Relaxed structures: SrRuO3

The crystal structure of SrRuO3 was changed from Imma to Pm-3m or Cmcm. The composition was held, and the atoms and the lattice relaxed within each structure's symmetry.

SrRuO3 (Imma), spin-polarized, relaxed in PBEsol (Quantum ESPRESSO):
{"group": "Imma", "cell": {"a": 5.487, "b": 7.777, "c": 5.589}, "sites": [["O", "4e", 0, 0.25, 0.5667], ["O", "8g", 0.25, 0.0367, 0.25], ["Ru", "4b", 0, 0, 0.5], ["Sr", "4e", 0, 0.25, 0.0047]]}

SrRuO3 (Imma), spin-polarized, relaxed in vdW-DF-C09 (SIESTA):
{"group": "Imma", "cell": {"a": 5.498, "b": 7.798, "c": 5.619}, "sites": [["O", "4e", 0, 0.25, 0.5652], ["O", "8g", 0.25, 0.0359, 0.25], ["Ru", "4b", 0, 0, 0.5], ["Sr", "4e", 0, 0.25, 0.0034]]}

SrRuO3 (Pm-3m), spin-polarized, unstable to distortion according to a learned potential, relaxed in vdW-DF-C09 (SIESTA):
{"group": "Pm-3m", "cell": {"a": 3.923}, "sites": [["O", "3d", 0, 0, 0.5], ["Ru", "1a", 0, 0, 0], ["Sr", "1b", 0.5, 0.5, 0.5]]}

SrRuO3 (Cmcm), relaxed in PBEsol (Quantum ESPRESSO):
{"group": "Cmcm", "cell": {"a": 3.208, "b": 9.978, "c": 7.396}, "sites": [["O", "4c", 0, 0.0579, 0.25], ["O", "8f", 0, 0.3802, 0.0466], ["Ru", "4a", 0, 0, 0], ["Sr", "4c", 0, 0.2497, 0.75]]}

SrRuO3 (Cmcm), relaxed in vdW-DF-C09 (SIESTA):
{"group": "Cmcm", "cell": {"a": 3.219, "b": 10.003, "c": 7.433}, "sites": [["O", "4c", 0, 0.0577, 0.25], ["O", "8f", 0, 0.3794, 0.0469], ["Ru", "4a", 0, 0, 0], ["Sr", "4c", 0, 0.2502, 0.75]]}
